Relaxed structures: Al7PAs6

In Al7PAs6, one Al atom in 14 (site 1 of 4) was replaced by Ge or Cd. All runs used one cell of 28 atoms, in which the atoms and the lattice relaxed.

Al7PAs6 (Cm), relaxed in PBE (GPAW):
{"group": "Cm", "cell": {"a": 6.982, "b": 28.228, "c": 4.03, "beta": 125.23}, "sites": [["Al", "2a", 0.0141, 0, 0.0141], ["Al", "4b", 0.4972, 0.0688, 0.9972], ["Al", "4b", 0.4978, 0.3578, 0.9978], ["Al", "4b", 0.4982, 0.2136, 0.9982], ["As", "4b", 0.2493, 0.2857, 0.7494], ["As", "4b", 0.25, 0.1414, 0.75], ["As", "4b", 0.2504, 0.43, 0.7505], ["P", "2a", 0.2498, 0, 0.7499]]}

Ge substituting for Al (site 1 of 4) in Al7PAs6 (Cm), 1 in 14, relaxed in PBE (GPAW):
28
Lattice="0 -4.0622 -5.7086 0 -4.0606 5.7074 -14.0996 -2.0311 -2.8543" pbc="T T T"
As -12.079 -6.093 -7.119
Al -12.158 -4.073 -5.696
Al -8.078 -4.073 -5.713
As -10.114 -4.075 -4.287
As -6.047 -4.068 -4.285
As -2.02 -4.062 -4.265
Al -6.021 -2.042 -2.858
Al -10.093 -6.088 -2.833
Al -6.029 -6.09 -2.847
Al -1.944 -6.079 -2.826
Al -1.941 -2.042 -2.842
P 0 -2.123 -1.451
As -12.129 -6.085 -1.402
As -8.059 -6.091 -1.414
As -3.995 -6.079 -1.421
P 0 -5.994 -1.434
As -8.052 -2.037 -1.431
As -3.986 -2.044 -1.433
Al 0 -4.054 -0.056
Al -4.027 -8.127 -0.021
Al -8.07 -4.058 0.007
Al -4.006 -4.057 0.021
Al -12.156 -4.048 0.028
As -6.04 -4.06 1.44
As -10.105 -4.048 1.433
As -1.971 -4.054 1.453
Al -10.073 -6.096 2.833
Ge 0 -4.063 5.591

Cd substituting for Al (site 1 of 4) in Al7PAs6 (Cm), 1 in 14, relaxed in PBE (GPAW) (doubtful):
28
Lattice="0 -4.0294 -5.738 0 -4.0466 5.7502 -14.1864 -2.0147 -2.869" pbc="T T T"
As -12.078 -6.047 -7.152
Al -12.221 -4.047 -5.727
Al -8.149 -4.028 -5.713
Al -4.091 -4.025 -5.703
As -10.176 -4.027 -4.284
As -6.125 -4.035 -4.281
As -2.109 -4.033 -4.283
Al -1.974 -6.028 -2.851
Al -1.965 -2.032 -2.858
Al -10.163 -6.054 -2.839
Al -6.069 -6.055 -2.834
Al -10.095 -2.01 -2.834
Al -6.038 -2.013 -2.844
P 0 -5.949 -1.532
P 0 -2.124 -1.53
As -12.209 -6.055 -1.43
As -8.117 -6.059 -1.415
As -4.029 -6.064 -1.415
As -8.062 -2.021 -1.412
As -4.011 -2.012 -1.415
Al 0 -4.039 -0.105
Al -12.213 -4.013 0.018
Al -8.117 -4.04 0.035
Al -4.024 -4.039 0.03
As -1.977 -4.04 1.439
As -10.157 -4.049 1.454
As -6.069 -4.044 1.454
Cd 0 -4.039 5.634
